Crystal record: TiMoCo2Si2 (P21/m)

TiMoCo2Si2 was derived from TiVCo2Si2 (P21/m; itself made from TiCoSi by substitution) by replacing V by Mo.

Structure relaxed by PBE in the program VASP. Relaxed separately: the machine-learned potential PET-OMat-S.

Computing times, on virtual CPUs of a shared server
Method | k-points | One run
PBE (VASP) | 5×9×5 | 2.7 min on 4 CPUs
PET-OMat-S | n/a | under 1 s on 1 CPU
One run is the wall time to compute the 12-atom cell from scratch, at fixed geometry with those k-points, plus any analysis of its bands, orbitals and charges, which differs between methods.

The density of states is a broadened average over interpolated bands, and can be 20% or more from the value at the Fermi level itself. The properties listed below are for a state with no moment on Co.

The crystal is monoclinic (P21/m). Its primitive cell in POSCAR format:
TiMoCo2Si2
1.0
6.0849 0 -0.0353
0 3.6438 0
-0.039 0 6.9208
Si Ti Mo Co
4 2 2 4
Direct
0.7255 0.75 0.8794
0.7687 0.25 0.3812
0.2313 0.75 0.6188
0.2745 0.25 0.1206
0.0224 0.25 0.8149
0.9776 0.75 0.1851
0.477 0.75 0.3233
0.523 0.25 0.6767
0.6449 0.25 0.0592
0.3551 0.75 0.9408
0.1422 0.25 0.4375
0.8578 0.75 0.5625

At 0 K, PET-OMat-S finds no imaginary vibration in a supercell of 24 atoms.

Property | Method and value
Formation energy (eV/atom) | PBE gives −0.676, PET-OMat-S gives −0.680
Volume per atom (Å³) | PBE gives 12.79, PET-OMat-S gives 12.79
Bulk modulus (GPa) | PET-OMat-S gives 206
Density of states within 0.4 eV of E_F (states/eV per atom) | PBE gives 0.70

It has no band gap in PBE, and the states at the Fermi level are mainly Co d and Mo d.